Relaxed structures: Pb3CdSnTe5

Films of Pb3CdSnTe5 with (010) faces were cut to different thicknesses. Each has the bulk's composition, and bare surfaces. Indices refer to the conventional cell of the ordered crystal (Cm). On the hexagonal axes of the simpler crystal in which Cd and Sn aren't told apart, (010) is of the type {11-20}. The in-plane lattice was held at the bulk's, and all atoms relaxed.

The (010) surface of Pb3CdSnTe5 (Cm), 4.5 Å film, relaxed in HSE06:
20
Lattice="18.6219 0.0208 0 -1.1083 7.7574 0 0 0 15.2377" pbc="T T F"
Te 9.124 0.525 6.322
Te 5.086 4.097 6.322
Te 1.672 1.286 6.536
Te 12.529 3.374 6.503
Te 15.959 6.254 6.526
Pb 14.782 0.923 6.717
Sn -0.521 3.796 6.729
Pb 10.26 5.687 6.79
Pb 2.826 6.748 6.77
Cd 7.095 2.312 7.516
Cd 6.541 6.191 7.722
Pb 10.814 1.809 8.447
Pb 3.38 2.869 8.468
Pb 14.227 4.802 8.521
Sn -1.075 7.675 8.509
Te 16.513 2.375 8.711
Te 1.117 5.165 8.702
Te 11.974 7.253 8.735
Te 5.64 0.218 8.916
Te 8.57 4.403 8.915

The (010) surface of Pb3CdSnTe5 (Cm), 4.5 Å film, relaxed in PBEsol:
20
Lattice="18.411 0.02 0 -1.096 7.6725 0 0 0 15.2377" pbc="T T F"
Te 9.01 0.513 6.308
Te 5.028 4.079 6.309
Te 1.659 1.283 6.491
Te 12.371 3.333 6.46
Te 15.775 6.179 6.466
Pb 14.617 0.907 6.761
Sn -0.505 3.733 6.772
Pb 10.134 5.645 6.807
Pb 2.811 6.648 6.789
Cd 7.018 2.296 7.517
Cd 6.47 6.133 7.721
Pb 10.682 1.809 8.431
Pb 3.359 2.812 8.449
Pb 14.069 4.743 8.476
Sn -1.053 7.569 8.466
Te 1.111 5.119 8.747
Te 16.323 2.343 8.771
Te 11.823 7.17 8.778
Te 5.576 0.242 8.929
Te 8.462 4.35 8.93

The (010) surface of Pb3CdSnTe5 (Cm), 4.5 Å film, relaxed in r2SCAN:
20
Lattice="18.6843 0.0248 0 -1.1104 7.7719 0 0 0 15.2377" pbc="T T F"
Te 9.148 0.532 6.319
Te 5.113 4.098 6.317
Te 1.682 1.286 6.548
Te 12.568 3.386 6.511
Te 16.014 6.268 6.538
Pb 14.827 0.929 6.702
Sn -0.521 3.805 6.713
Pb 10.287 5.7 6.784
Pb 2.846 6.765 6.762
Cd 7.119 2.316 7.521
Cd 6.564 6.202 7.716
Pb 10.842 1.814 8.454
Pb 3.401 2.879 8.476
Pb 14.272 4.815 8.536
Sn -1.077 7.691 8.524
Te 16.57 2.382 8.7
Te 1.127 5.171 8.69
Te 12.013 7.272 8.727
Te 5.668 0.212 8.921
Te 8.592 4.418 8.919

The (010) surface of Pb3CdSnTe5 (Cm), 6.7 Å film, relaxed in HSE06:
30
Lattice="18.6219 0.0208 0 -1.1083 7.7574 0 0 0 17.4755" pbc="T T F"
Te 12.556 3.271 6.414
Pb 14.549 1.208 6.543
Te 1.757 1.419 6.514
Te 5.543 4.18 6.46
Te 15.988 6.279 6.527
Pb 2.485 7.002 6.468
Te 9.014 0.038 6.616
Sn 17.77 4.197 6.603
Pb 10.377 5.656 6.559
Cd 7.169 2.063 6.837
Sn 0.249 0.026 8.738
Te 5.407 0.237 8.738
Pb 10.726 1.611 8.738
Te 16.455 2.352 8.738
Pb 3.626 2.89 8.738
Te 8.971 4.225 8.738
Pb 14.272 4.781 8.738
Te 1.048 5.264 8.738
Cd 6.446 5.867 8.738
Te 12.06 7.174 8.738
Cd 7.169 2.063 10.638
Te 9.014 0.038 10.859
Pb 14.549 1.208 10.933
Sn 17.77 4.197 10.872
Pb 10.377 5.656 10.917
Te 15.988 6.279 10.948
Te 1.757 1.419 10.962
Te 5.543 4.18 11.016
Pb 2.485 7.002 11.008
Te 12.556 3.271 11.061

The (010) surface of Pb3CdSnTe5 (Cm), 6.7 Å film, relaxed in PBEsol:
30
Lattice="18.411 0.02 0 -1.096 7.6725 0 0 0 17.4755" pbc="T T F"
Te 1.681 1.497 6.539
Te 12.422 3.186 6.468
Te 5.469 4.172 6.481
Pb 10.24 5.515 6.547
Pb 2.448 7 6.456
Pb 14.426 1.077 6.583
Sn 17.625 4.136 6.645
Te 15.806 6.233 6.57
Te 7.804 7.673 6.645
Cd 7.104 2.07 6.931
Sn 0.214 0.05 8.738
Te 5.341 0.293 8.738
Pb 10.63 1.578 8.738
Te 16.302 2.311 8.738
Pb 3.58 2.928 8.738
Te 8.8 4.111 8.738
Pb 14.101 4.685 8.738
Te 1.098 5.269 8.738
Cd 6.381 5.864 8.738
Te 11.889 7.024 8.738
Cd 7.104 2.07 10.544
Sn 17.625 4.136 10.831
Te 7.804 7.673 10.831
Pb 14.426 1.077 10.892
Te 1.681 1.497 10.936
Pb 10.24 5.515 10.928
Te 15.806 6.233 10.906
Te 12.422 3.186 11.008
Te 5.469 4.172 10.994
Pb 2.448 7 11.019

The (010) surface of Pb3CdSnTe5 (Cm), 6.7 Å film, relaxed in r2SCAN:
30
Lattice="18.6843 0.0248 0 -1.1104 7.7719 0 0 0 17.4755" pbc="T T F"
Te 12.595 3.287 6.415
Pb 14.594 1.218 6.532
Te 1.782 1.397 6.504
Te 5.559 4.19 6.458
Te 16.048 6.297 6.529
Pb 2.513 6.986 6.464
Te 9.048 0.055 6.604
Sn 17.821 4.202 6.588
Pb 10.391 5.685 6.554
Cd 7.189 2.075 6.877
Sn 0.258 0.027 8.738
Te 5.436 0.242 8.738
Pb 10.77 1.628 8.738
Te 16.512 2.361 8.738
Pb 3.633 2.893 8.738
Te 8.991 4.226 8.738
Pb 14.313 4.798 8.738
Te 1.049 5.262 8.738
Cd 6.475 5.891 8.738
Te 12.1 7.191 8.738
Cd 7.189 2.075 10.599
Te 9.048 0.055 10.872
Pb 14.594 1.218 10.944
Sn 17.821 4.202 10.888
Pb 10.391 5.685 10.922
Te 16.048 6.297 10.947
Te 1.782 1.397 10.971
Te 5.559 4.19 11.017
Pb 2.513 6.986 11.012
Te 12.595 3.287 11.061

The (010) surface of Pb3CdSnTe5 (Cm), 9.0 Å film, relaxed in HSE06:
40
Lattice="18.6219 0.0208 0 -1.1083 7.7574 0 0 0 19.7132" pbc="T T F"
Te 9.085 0.496 6.089
Te 5.153 4.115 6.073
Te 1.67 1.335 6.28
Te 12.532 3.322 6.252
Te 15.965 6.238 6.306
Pb 14.78 0.895 6.54
Pb 2.719 6.852 6.521
Sn 18.054 3.895 6.599
Pb 10.358 5.587 6.561
Cd 7.105 2.307 7.141
Cd 6.536 6.193 7.424
Pb 10.76 1.782 8.301
Pb 3.437 2.9 8.294
Pb 14.21 4.752 8.329
Sn -1.045 7.702 8.285
Te 5.611 0.269 8.64
Te 16.493 2.348 8.561
Te 1.134 5.226 8.553
Te 11.975 7.211 8.57
Te 8.604 4.357 8.657
Te 9.158 0.478 11.056
Te 12.529 3.333 11.143
Te 5.056 4.148 11.073
Te 1.688 1.347 11.16
Te 15.939 6.227 11.152
Pb 14.765 0.873 11.384
Sn -0.49 3.823 11.428
Pb 10.206 5.66 11.413
Pb 2.883 6.779 11.419
Cd 7.09 2.315 12.289
Cd 6.55 6.186 12.572
Sn 17.5 7.774 13.114
Pb 10.912 1.708 13.153
Pb 3.273 2.974 13.192
Pb 14.226 4.774 13.173
Te 16.52 2.359 13.407
Te 1.116 5.213 13.433
Te 11.978 7.201 13.461
Te 5.707 0.236 13.641
Te 8.531 4.374 13.624

The (010) surface of Pb3CdSnTe5 (Cm), 9.0 Å film, relaxed in PBEsol:
40
Lattice="18.411 0.02 0 -1.096 7.6725 0 0 0 19.7132" pbc="T T F"
Te 5.084 4.126 6.143
Te 8.974 0.476 6.151
Te 1.643 1.335 6.333
Te 12.372 3.278 6.273
Te 15.781 6.161 6.351
Pb 14.625 0.858 6.652
Sn -0.521 3.793 6.725
Pb 10.206 5.524 6.666
Pb 2.722 6.767 6.657
Cd 7.026 2.304 7.191
Cd 6.473 6.139 7.546
Pb 10.648 1.771 8.349
Pb 3.404 2.867 8.36
Pb 14.043 4.676 8.368
Sn -1.038 7.606 8.355
Te 16.308 2.312 8.7
Te 1.127 5.185 8.704
Te 11.818 7.119 8.686
Te 5.579 0.324 8.754
Te 8.464 4.282 8.77
Te 9.012 0.446 10.943
Te 1.675 1.348 11.01
Te 12.366 3.283 11.027
Te 5.031 4.16 10.959
Te 15.76 6.149 11.013
Pb 14.591 0.84 11.345
Sn -0.49 3.77 11.358
Pb 10.1 5.608 11.364
Pb 2.856 6.703 11.353
Cd 7.021 2.303 12.167
Cd 6.478 6.14 12.522
Pb 10.754 1.688 13.047
Sn -1.069 7.629 12.988
Pb 3.27 2.93 13.057
Pb 14.077 4.694 13.061
Te 16.329 2.325 13.362
Te 1.095 5.172 13.38
Te 11.824 7.114 13.44
Te 5.632 0.29 13.57
Te 8.426 4.313 13.562

The (010) surface of Pb3CdSnTe5 (Cm), 9.0 Å film, relaxed in r2SCAN:
40
Lattice="18.6843 0.0248 0 -1.1104 7.7719 0 0 0 19.7132" pbc="T T F"
Te 9.096 0.496 6.107
Te 5.188 4.131 6.093
Te 12.574 3.336 6.243
Te 1.679 1.335 6.268
Te 16.018 6.25 6.294
Pb 14.827 0.894 6.528
Pb 2.741 6.875 6.531
Sn 18.118 3.905 6.588
Pb 10.387 5.591 6.568
Cd 7.128 2.315 7.171
Cd 6.56 6.208 7.471
Pb 10.798 1.785 8.305
Pb 3.445 2.91 8.302
Pb 14.261 4.761 8.327
Sn -1.047 7.718 8.27
Te 16.549 2.353 8.551
Te 1.137 5.238 8.551
Te 12.016 7.226 8.571
Te 5.63 0.28 8.673
Te 8.634 4.361 8.686
Te 9.189 0.475 11.027
Te 5.075 4.166 11.041
Te 12.572 3.34 11.142
Te 1.693 1.352 11.162
Te 15.994 6.239 11.163
Pb 14.817 0.875 11.386
Sn -0.492 3.832 11.444
Pb 10.243 5.671 11.408
Pb 2.89 6.796 11.411
Cd 7.115 2.322 12.242
Cd 6.573 6.201 12.542
Pb 10.942 1.705 13.145
Sn 17.563 7.791 13.125
Pb 3.296 2.989 13.182
Pb 14.272 4.78 13.186
Te 16.573 2.364 13.419
Te 1.123 5.221 13.445
Te 12.019 7.222 13.47
Te 5.743 0.245 13.62
Te 8.541 4.382 13.606
